Relaxed structures: MoReNi4

Films of MoReNi4 with (100) faces were cut to different thicknesses. Each has the bulk's composition, and bare surfaces. Indices refer to the conventional cell of the ordered crystal (C2/m). The in-plane lattice was held at the bulk's, and all atoms relaxed.

The (100) surface of MoReNi4 (C2/m), 3.8 Å film, relaxed in PBE (Quantum ESPRESSO):
6
Lattice="7.3703 0 0 0 2.6039 0 0 0 15.5658" pbc="T T F"
Ni 3.727 0 6.53
Ni 7.326 0 6.53
Mo 1.841 1.302 7.783
Re 5.526 1.302 7.783
Ni 3.727 0 9.036
Ni 7.326 0 9.035

The (100) surface of MoReNi4 (C2/m), 7.6 Å film, relaxed in PBE (Quantum ESPRESSO):
12
Lattice="7.3703 0 0 0 2.6039 0 0 0 19.3839" pbc="T T F"
Ni 3.728 0 6.579
Ni 7.323 0 6.595
Mo 1.85 1.302 7.737
Re 5.515 1.302 7.785
Ni 3.692 0 9.124
Ni 7.358 0 9.099
Ni 1.831 1.302 10.26
Ni 5.535 1.302 10.285
Re 0.008 0 11.599
Mo 3.673 0 11.647
Ni 1.795 1.302 12.805
Ni 5.571 1.302 12.789

The (100) surface of MoReNi4 (C2/m), 11.5 Å film, relaxed in PBE (Quantum ESPRESSO):
18
Lattice="7.3703 0 0 0 2.6039 0 0 0 23.202" pbc="T T F"
Ni 3.724 0 6.581
Ni 7.324 0 6.591
Mo 1.845 1.302 7.735
Re 5.519 1.302 7.782
Ni 3.692 0 9.1
Ni 7.356 0 9.089
Ni 1.819 1.302 10.304
Ni 5.544 1.302 10.316
Mo 3.682 0 11.601
Re 7.367 0 11.601
Ni 1.819 1.302 12.887
Ni 5.545 1.302 12.898
Ni 0.008 0 14.113
Ni 3.672 0 14.102
Re 1.844 1.302 15.42
Mo 5.519 1.302 15.467
Ni 0.04 0 16.611
Ni 3.639 0 16.621

The (100) surface of MoReNi4 (C2/m), 15.3 Å film, relaxed in PBE (Quantum ESPRESSO):
24
Lattice="7.3703 0 0 0 2.6039 0 0 0 27.0201" pbc="T T F"
Ni 3.722 0 6.59
Ni 7.323 0 6.602
Mo 1.844 1.302 7.741
Re 5.517 1.302 7.786
Ni 3.691 0 9.104
Ni 7.355 0 9.094
Ni 1.82 1.302 10.305
Ni 5.541 1.302 10.318
Mo 3.679 0 11.603
Re 7.369 0 11.601
Ni 1.818 1.302 12.876
Ni 5.545 1.302 12.877
Ni 0.016 0 14.145
Ni 3.66 0 14.143
Re 1.836 1.302 15.419
Mo 5.526 1.302 15.417
Ni 0.014 0 16.715
Ni 3.663 0 16.702
Ni 1.85 1.302 17.926
Ni 5.514 1.302 17.916
Re 3.688 0 19.234
Mo 7.361 0 19.279
Ni 1.881 1.302 20.419
Ni 5.482 1.302 20.43
